SrHgSbI (R-3m)

SrHgSbI was built from SrCdSbI (R-3m) by replacing Cd by Hg.

Method
Our DFT code relaxed the cell in r2SCAN+D3(BJ), with our DFT code's soft PAW datasets, plane waves to 500 eV, Gaussian smearing of 0.1 eV. A copy was also relaxed with the hybrid HSE06+D3(BJ) (our DFT code) and rVV10 (our DFT code).

Computing times, on virtual CPUs of a shared AMD EPYC server
Method | k-points | One run
r2SCAN+D3(BJ) (our DFT code) | 8×8×8 | 2.6 min on 1 CPU
r2SCAN+D3(BJ) (VASP) | 8×8×8 | not given
rVV10 (our DFT code) | 8×8×8 | 91 s on 1 CPU
r2SCAN (our DFT code) | 8×8×8 | 88 s on 1 CPU
HISS+SOC (our DFT code) | 5×5×5 | 2.6 min on 16 CPUs
HSE06+D3(BJ) (our DFT code) | 8×8×8 | 90 s on 16 CPUs
One run is the wall time to compute the 8-atom cell from scratch, at fixed geometry with those k-points, plus any analysis of its bands, orbitals and charges, which differs between methods.

The formation energy's elemental references include the I2 molecule. HSE06+D3(BJ) (our DFT code): In tests on layered crystals, this functional made a layer's own lattice about 1% too small, and put the layers about 3% too close.

Structure
data_SrHgSbI
_symmetry_space_group_name_H-M 'R-3m'
_symmetry_Int_Tables_number 166
_cell_length_a 4.756
_cell_length_b 4.756
_cell_length_c 44.285
_cell_angle_alpha 90
_cell_angle_beta 90
_cell_angle_gamma 120
loop_
_atom_site_label
_atom_site_fract_x
_atom_site_fract_y
_atom_site_fract_z
Sr1 0 0 0.0883
Hg1 0 0 0.3063
Sb1 0 0 0.3764
I1 0 0 0.2047

Sr has 3 I at 3.28 and 3 Sb at 3.40 Å; Hg has 4 Sb at 2.84 to 3.11 Å.

Properties
Property | Method and value
Formation energy (eV/atom) | r2SCAN+D3(BJ) gives −1.098, HSE06+D3(BJ) gives −1.115, rVV10 gives −0.961
Volume per atom (Å³) | r2SCAN+D3(BJ) gives 36.15, HSE06+D3(BJ) gives 34.15, rVV10 gives 37.12
Highest TO phonon at Γ (cm⁻¹) | r2SCAN+D3(BJ) gives 149, HSE06+D3(BJ) gives 156, rVV10 gives 138

It has no band gap in r2SCAN+D3(BJ). It has none in HSE06+D3(BJ) either.

Stability
At 0 K, r2SCAN+D3(BJ) finds no imaginary vibration at the zone centre, though rVV10 finds a vibration that is very soft or unstable.